Monoclinic Sn2Ge3Se2S3 from first principles

Sn2Ge3Se2S3 was modelled from Sn2Ge3Se2Te3 (Cm; itself made from GeTe by substitution) by replacing Te by S.

VASP relaxed the cell in PBEsol, with PBE PAW potentials (S, Ge_d, Se, Sn_d), a 500 eV cutoff, Gaussian smearing of 0.02 eV. That geometry also served for the hybrid HSE06 (VASP). A copy was also relaxed with the machine-learned potential SevenNet-l3i5.

Computing times, on virtual CPUs of a shared server
Method | k-points | One run
PBEsol (VASP) | 6×4×6 | 3.7 min on 4 CPUs
revTPSS (VASP) | 6×4×6 | 4.4 min on 4 CPUs
HSE06 (VASP) | 3×2×3 | 4.9 min on 16 CPUs
SevenNet-l3i5 | n/a | 1.1 s on 1 CPU
One run is the wall time to compute the 10-atom cell from scratch, at fixed geometry with those k-points, plus any analysis of its bands, orbitals and charges, which differs between methods.

The cell's proportions changed by 29% as it relaxed. The HSE06 k-mesh misses a band edge, which was reached by a step of 0.25 eV along the PBEsol bands. The formation energy's elemental references include the S8 molecule.

The crystal is monoclinic (Cm). Its primitive cell in POSCAR format:
Sn2Ge3Se2S3
1.0
-3.9052 0 0
0 2.2295 5.3812
1.9526 8.9927 -4.2217
Ge Se Sn S
3 2 2 3
Direct
0.7798 0.7846 0.5596
0.5847 0.5454 0.1694
0.4039 0.4251 0.8078
0.4071 0.9677 0.8142
0.1931 0.6859 0.3861
0.0072 0.9837 0.0144
0.2171 0.2135 0.4341
0.8208 0.4124 0.6416
0.6243 0.1717 0.2485
0.0041 0.4569 0.0082

Property | Method and value
Band gap (eV) | PBEsol gives 0.17, HSE06 gives 0.66
Formation energy (eV/atom) | PBEsol gives −0.319, SevenNet-l3i5 gives −0.308
Volume per atom (Å³) | PBEsol gives 22.57, SevenNet-l3i5 gives 25.47
Bulk modulus (GPa) | SevenNet-l3i5 gives 22

Local-orbital PBEsol in the program CP2K has no result, as its relaxation didn't settle in 14 steps.

At 0 K, SevenNet-l3i5 finds no imaginary vibration in a supercell of 80 atoms.